Computed properties of Pt2IrAg (Pmmm)

Pt2IrAg was derived from Ru2IrAg (Pmmm; itself made from Ir by substitution) by replacing Ru by Pt.

How was it computed?
The geometry is from r2SCAN (our DFT code, 500 eV cutoff) under symmetry constraints. Values from PBEsol (our DFT code) follow a separate relaxation.

Computing times, on virtual CPUs of a shared AMD EPYC server
Method | k-points | One run
r2SCAN (our DFT code) | 14×10×7 | 46 s on 1 CPU
PBEsol (our DFT code) | 14×10×7 | 40 s on 1 CPU
rSCAN (GPAW) | 14×10×7 | not given
HSE06 (our DFT code) | 11×8×6 | 38 s on 4 CPUs
One run is the wall time to compute the 4-atom cell from scratch, at fixed geometry with those k-points, plus any analysis of its bands, orbitals and charges, which differs between methods.

The plasma energy is the unscreened one, from the bands' slopes on the Fermi surface, which was sampled on a fine grid of its own, and not on the k-mesh. It is not the plasmon's energy, which is shifted by transitions between bands. Among metals that have been measured, Drude fits to optical data mostly come within 10% of such values for simple and noble metals. They are up to about 40% lower for transition metals and their compounds, and lower still for strongly correlated ones. The mean over directions is a root mean square. Spin-orbit coupling can matter with Ir and Pt: in tests on metals with 5d elements, it lowered the plasma energy by 5% typically and 17% at most. The resistivity is only the part that phonons cause in a perfect, ordered crystal, by the Boltzmann equation with harmonic phonons and no thermal expansion. In tests, half of 74 compounds measured 1.1 to 2 times r2SCAN's value, or 1.2 to 2.1 times PBEsol's, in part from their defects. A quarter measured more, carbides often several times as much, and a few about a third less than was computed. Spin-orbit coupling is left out, and can matter with Ir or Pt: in tests with Ta, W, Re, Ir and Pt, leaving it out put the resistivity 4 to 36% low. The mean over directions is the inverse of the mean conductivity, and is near a polycrystal's value.

What does the calculation predict?
Method | Formation energy (eV/atom) | Volume per atom (Å³) | Resistivity from phonons at 300 K (mean over directions), in μΩ cm | Drude plasma energy (mean over directions), in eV
r2SCAN | 0.139 | 15.39 | 22.5 | 5.36
PBEsol | 0.145 | 15.09 | 20.0 | 5.22

It has no band gap in r2SCAN, and the states at the Fermi level are mainly Pt d and Ir d. It has none in HSE06 either.

What is known of its stability?
At 0 K, r2SCAN finds no imaginary vibration in a supercell of 160 atoms. In r2SCAN it is unstable against its elements.

Where are the atoms?
The crystal is orthorhombic (Pmmm). Its primitive cell in POSCAR format:
Pt2IrAg
1.0
2.7633 0 0
0 3.9555 0
0 0 5.6328
Pt Ag Ir
2 1 1
Direct
0 0 0.7374
0 0 0.2626
0.5 0.5 0
0.5 0.5 0.5